Tetragonal ScCrC2 from first principles

This crystal was modelled from ScFeC2 (P4/nmm) by replacing Fe by Cr.

How was it computed?
Our DFT code relaxed the cell in PBEsol, with our DFT code's soft PAW datasets, plane waves to 420 eV, Gaussian smearing of 0.1 eV. A copy was also relaxed with the hybrid HSE06 (our DFT code), the machine-learned potential PET-OMat-S and r2SCAN (our DFT code).

Computing times, on virtual CPUs of a shared AMD EPYC server
Method | k-points | One run
PBEsol (our DFT code) | 11×11×5 | 22 s on 1 CPU
r2SCAN (our DFT code) | 11×11×5 | 20 s on 1 CPU
mBEEF (VASP) | 11×11×5 | not given
HSE06 (our DFT code) | 9×9×4 | 58 s on 2 CPUs
PET-OMat-S | n/a | under 1 s on 1 CPU
PBEsol+DMFT (w2dynamics) | 14×14×6 | not given
One run is the wall time to compute the 8-atom cell from scratch, at fixed geometry with those k-points, plus any analysis of its bands, orbitals and charges, which differs between methods. DMFT's k-points and times are for primitive cells, which can have fewer atoms, and one run covers its bands and all the iterations of its loop.

The properties listed below are for a state with no moment on Cr. The formation energy's elemental references include diamond-cubic C. HSE06 tends to make a metal's bands too wide and its moments too large, so a GGA is often nearer to measurement. The density of states is a broadened average over interpolated bands, and can be 20% or more from the value at the Fermi level itself.

Where are the atoms?
The crystal is tetragonal (P4/nmm). Its primitive cell in fractional coordinates:
a, b, c = 3.268, 3.268, 7.635 Å; α, β, γ = 90°, 90°, 90°
C 0.5 0 0.6391
C 0 0.5 0.3609
C 0.5 0 0.8238
C 0 0.5 0.1762
Sc 0.5 0 0.3524
Sc 0 0.5 0.6476
Cr 0 0 0
Cr 0.5 0.5 0

What does the calculation predict?
Property | PBEsol | HSE06 | PET-OMat-S | r2SCAN
Formation energy (eV/atom) | −0.287 | −0.038 | −0.298 | −0.300
Volume per atom (Å³) | 10.19 | 10.24 | 10.52 | 10.40
Bulk modulus (GPa) | 209 | 217 | 196 | 208
Density of states at E_F (states/eV per atom) | 0.55 | 0.37 | n/a | 0.47
Shear modulus (GPa) | 81 | 106 | 77 | 96
Debye temperature from elasticity (K) | 625 | 710 | 612 | 679

It has no band gap in PBEsol. It has none in HSE06 either. Dynamical mean-field theory (PBEsol+DMFT in w2dynamics; U = 4.5 eV and J = 0.7 eV on Cr d) describes the paramagnet at 600 K. Such results depend on U and J. The paramagnet is a Fermi liquid. It has a mass enhancement of 1.2 and no large unscreened d moment.

What is known of its stability?
At 0 K, PBEsol finds no imaginary vibration at the zone centre, though PET-OMat-S finds it unstable, with imaginary vibration in a supercell of 32 atoms (down to 87i cm⁻¹).